Relaxed structures: Ga3SbAs2

Films of Ga3SbAs2 with (11-20) faces were cut to different thicknesses. Each has the bulk's composition, and bare surfaces. Indices refer to the conventional cell of the ordered crystal (P3m1). On the cubic axes of the simpler crystal in which Sb and As aren't told apart, (11-20) is of the type {110}. The in-plane lattice was held at the bulk's, and all atoms relaxed.

The (11-20) surface of Ga3SbAs2 (P3m1), 4.2 Å film, relaxed in PBE (GPAW):
12
Lattice="10.2583 0 0 0 7.2544 0 0 0 15.0914" pbc="T T F"
Sb 5.864 6.227 6.058
As 9.305 1.427 6.32
As 2.395 3.776 6.339
Ga 3.475 5.839 7.215
Ga 7.038 1.054 7.257
Ga 0.133 3.439 7.294
Ga 7.038 4.681 7.835
Ga 0.133 7.066 7.797
Ga 3.475 2.212 7.876
As 2.395 0.149 8.753
As 9.305 5.054 8.772
Sb 5.864 2.6 9.034

The (11-20) surface of Ga3SbAs2 (P3m1), 6.3 Å film, relaxed in PBE (GPAW):
18
Lattice="10.2583 0 0 0 7.2544 0 0 0 17.1827" pbc="T T F"
Sb 6.002 5.973 6.102
As 9.5 1.201 6.335
As 2.496 3.63 6.334
Ga 7.08 1.032 6.824
Ga 3.451 5.853 6.92
Ga 0.114 3.441 6.963
As 2.417 0.169 8.591
Ga 10.133 0.206 8.591
Ga 3.136 2.637 8.591
Sb 5.851 2.602 8.591
As 9.304 5.031 8.591
Ga 6.763 5.131 8.591
Ga 0.114 3.441 10.22
Ga 3.451 5.853 10.263
Ga 7.08 1.032 10.359
As 9.5 1.201 10.848
As 2.496 3.63 10.849
Sb 6.002 5.973 11.08

The (11-20) surface of Ga3SbAs2 (P3m1), 8.4 Å film, relaxed in PBE (GPAW):
24
Lattice="10.2583 0 0 0 7.2544 0 0 0 19.2741" pbc="T T F"
Sb 5.972 5.995 6
As 9.504 1.205 6.333
As 2.516 3.619 6.359
Ga 7.103 0.965 6.895
Ga 3.488 5.815 7.027
Ga 0.166 3.394 7.086
Ga 6.846 5.009 8.36
Ga 10.166 0.119 8.501
Ga 3.226 2.532 8.512
As 2.43 0.117 8.659
Sb 5.914 2.531 8.654
As 9.348 4.97 8.658
As 9.348 1.343 10.616
As 2.43 3.744 10.615
Sb 5.914 6.159 10.62
Ga 10.166 3.746 10.773
Ga 3.226 6.159 10.762
Ga 6.846 1.382 10.914
Ga 3.488 2.188 12.247
Ga 0.166 7.022 12.188
Ga 7.103 4.592 12.379
As 9.504 4.832 12.941
As 2.516 7.246 12.915
Sb 5.972 2.368 13.274
